Crystal record: BeCu2GeTe4 (I-4)

The starting structure is a calculated one, made by putting other elements into a structure from the Materials Project or the Crystallography Open Database and relaxing it with the learned potential PET-OMat.

The geometry is from r2SCAN (our DFT code, 500 eV cutoff) under symmetry constraints. Single-point runs followed with G0W0@r2SCAN (VASP). Values from PBEsol (our DFT code) and the machine-learned potential PET-OMat-S follow a separate relaxation.

Computing times, on virtual CPUs of a shared AMD EPYC server
Method | k-points | One run
r2SCAN (our DFT code) | 6×6×6 | 91 s on 1 CPU
r2SCAN (GPAW) | 6×6×6 | not given
PBEsol (our DFT code) | 6×6×6 | 56 s on 1 CPU
OFR2 (VASP) | 6×6×6 | not given
r2SCAN+D3(BJ) (our DFT code) | 6×6×6 | 53 s on 1 CPU
PBEsol0 (VASP) | 3×3×3 | not given
HSE06 (VASP) | 3×3×3 | not given
G0W0@r2SCAN (VASP) | 4×4×4 | not given
PET-OMat-S | n/a | under 1 s on 1 CPU
One run is the wall time to compute the 8-atom cell from scratch, at fixed geometry with those k-points, plus any analysis of its bands, orbitals and charges, which differs between methods. Semilocal runs correct the energies, forces and stresses of PBEsol0 (VASP) and HSE06 (VASP) for a coarse k-mesh, and a single run's time leaves them out.

The G0W0@r2SCAN gap is rough, as its basis and k-mesh aren't fully converged. Spin-orbit coupling is left out of the properties listed below, though the crystal holds Te.

data_BeCu2GeTe4
_symmetry_space_group_name_H-M 'I-4'
_symmetry_Int_Tables_number 82
_cell_length_a 5.926
_cell_length_b 5.926
_cell_length_c 11.669
_cell_angle_alpha 90
_cell_angle_beta 90
_cell_angle_gamma 90
loop_
_atom_site_label
_atom_site_fract_x
_atom_site_fract_y
_atom_site_fract_z
Be1 0 0 0.5
Cu1 0 0 0
Cu2 0.5 0 0.25
Ge1 0 0.5 0.25
Te1 0.2628 0.252 0.1179

Be has 4 Te at 2.46 Å; Cu has 4 Te at 2.56 to 2.57 Å; Ge has 4 Te at 2.64 Å.

Property | r2SCAN | G0W0@r2SCAN | PBEsol | PET-OMat-S
Band gap (eV) | 0.17 | 0.58 | 0.00 | n/a
Formation energy (eV/atom) | −0.206 | n/a | −0.126 | −0.169
Volume per atom (Å³) | 25.61 | n/a | 25.00 | 26.16
Bulk modulus (GPa) | n/a | n/a | 59 | 51
Shear modulus (GPa) | n/a | n/a | 29 | 25
Debye temperature from elasticity (K) | n/a | n/a | 250 | 235

At 0 K, r2SCAN finds no imaginary vibration at the zone centre.